Computed properties of TiNiCu2 (P21/m)

This crystal was modelled from TiNiCu2 (P4/nmm) by relaxing it anew from a structure of space group P21/m.

How was it computed?
We optimised the atoms and lattice with plane-wave r2SCAN in our DFT code, keeping the symmetry. We then ran all-electron LDA (FLEUR) on the result. For comparison we relaxed it with PBEsol (our DFT code).

Computing times, on virtual CPUs of a shared Intel Xeon server
Method | k-points | One run
r2SCAN (our DFT code) | 8×10×7 | 3.7 min on 1 CPU
PBEsol (our DFT code) | 8×10×7 | 2.5 min on 1 CPU
LDA (FLEUR) | 8×10×7 | not given
SCAN (VASP) | 8×10×7 | not given
One run is the wall time to compute the 8-atom cell from scratch, at fixed geometry with those k-points, plus any analysis of its bands, orbitals and charges, which differs between methods.

The properties listed below are for a state with no moment on Ni. The density of states is a broadened average over interpolated bands, and can be 20% or more from the value at the Fermi level itself.

Where are the atoms?
The crystal is monoclinic (P21/m). Its primitive cell in POSCAR format:
TiNiCu2
1.0
5.1005 0 0.0257
0 3.7689 0
-2.0897 0 5.1373
Ti Ni Cu
2 2 4
Direct
0.2231 0.75 0.125
0.7769 0.25 0.875
0.7151 0.75 0.1197
0.2849 0.25 0.8803
0.4264 0.75 0.6313
0.5736 0.25 0.3687
0.9241 0.75 0.6082
0.0759 0.25 0.3918

What is known of its stability?
At 0 K, PBEsol finds no imaginary vibration at the zone centre. In r2SCAN another structure, of space group P4/nmm, lies 43 meV/atom lower.

What does the calculation predict?
Formation energy (eV/atom): r2SCAN gives −0.143, PBEsol gives −0.160
Volume per atom (Å³): r2SCAN gives 12.37, PBEsol gives 12.19
Bulk modulus (GPa): r2SCAN gives 164, PBEsol gives 168
Density of states at E_F (states/eV per atom): r2SCAN gives 0.60, PBEsol gives 0.68, LDA gives 0.70

It has no band gap in r2SCAN, and the states at the Fermi level are mainly Ti d and Ni d. The machine-learned potential MACE-MPA-0 has no result, as it relaxes the crystal to another structure. The force field EAM has no result, as it relaxes the crystal to another structure.